Relaxed structures: UPd2Si2

In UPd2Si2, one Pd atom in 12 was replaced by Cd, In or Pt. All runs used one cell of 30 atoms, in which the atoms and the lattice relaxed.

In substituting for Pd in UPd2Si2 (Fmmm), 1 in 12, spin-polarized, relaxed in PBEsol:
{"group": "C222", "cell": {"a": 5.681, "b": 17.064, "c": 10.317}, "sites": [["In", "2a", 0, 0, 0], ["Pd", "2b", 0, 0.5, 0], ["Pd", "2c", 0, 0.5, 0.5], ["Pd", "2d", 0, 0, 0.5], ["Pd", "4g", 0, 0.1652, 0], ["Pd", "4g", 0, 0.3323, 0], ["Pd", "4h", 0, 0.1676, 0.5], ["Pd", "4h", 0, 0.3329, 0.5], ["Si", "4k", 0.25, 0.25, 0.6386], ["Si", "4k", 0.25, 0.25, 0.8627], ["Si", "8l", 0.2324, 0.4116, 0.1454], ["Si", "8l", 0.2499, 0.0835, 0.3666], ["U", "4k", 0.25, 0.25, 0.2515], ["U", "8l", 0.2469, 0.0833, 0.7457]]}

Pt substituting for Pd in UPd2Si2 (Fmmm), 1 in 12, spin-polarized, relaxed in PBEsol:
{"group": "C222", "cell": {"a": 5.663, "b": 16.963, "c": 10.241}, "sites": [["Pd", "2b", 0, 0.5, 0], ["Pd", "2c", 0, 0.5, 0.5], ["Pd", "2d", 0, 0, 0.5], ["Pd", "4g", 0, 0.1664, 0], ["Pd", "4g", 0, 0.3324, 0], ["Pd", "4h", 0, 0.1667, 0.5], ["Pd", "4h", 0, 0.3335, 0.5], ["Pt", "2a", 0, 0, 0], ["Si", "4k", 0.25, 0.25, 0.6378], ["Si", "4k", 0.25, 0.25, 0.8613], ["Si", "8l", 0.2482, 0.4161, 0.1381], ["Si", "8l", 0.25, 0.0832, 0.362], ["U", "4k", 0.25, 0.25, 0.2506], ["U", "8l", 0.2492, 0.0832, 0.7503]]}
